Computed properties of MgV2Se4 (C2/m)

The starting structure is a calculated one from the Alexandria database (agm002344130).

PBEsol: plane-wave DFT (GPAW), gave the structure
PET-OMat-S: machine-learned potential, relaxed for itself

Computing times, on virtual CPUs of a shared Intel Xeon server
Method | k-points | One run
PBEsol (GPAW) | 10×6×10 | 4 min on 6 CPUs
r2SCAN (VASP) | 10×6×10 | not given
rMS-RPBEl (VASP) | 10×6×10 | not given
HSE06 (VASP) | 6×4×6 | not given
PET-OMat-S | n/a | under 1 s on 1 CPU
One run is the wall time to compute the 7-atom cell from scratch, at fixed geometry with those k-points, plus any analysis of its bands, orbitals and charges, which differs between methods.

The density of states is a broadened average over interpolated bands, and can be 20% or more from the value at the Fermi level itself.

Monoclinic, C2/m (No. 12), with a = 13.831 Å, b = 3.383 Å, c = 6.006 Å, β = 112.7°
Mg 2a (0, 0, 0)
V 4i (0.2552, 0, 0.317)
Se 4i (0.1150, 0, 0.469), 4i (0.3496, 0, 0.011)

At 0 K, PET-OMat-S finds it unstable, with imaginary vibration in a supercell of 56 atoms (down to 81i cm⁻¹).

Method | Formation energy (eV/atom) | Volume per atom (Å³) | Bulk modulus (GPa) | Density of states at E_F (states/eV per atom)
PBEsol | −0.873 | 18.52 | n/a | 0.51
PET-OMat-S | −0.841 | 19.55 | 52 | n/a

It has no band gap in PBEsol, and the states at the Fermi level are mainly V d.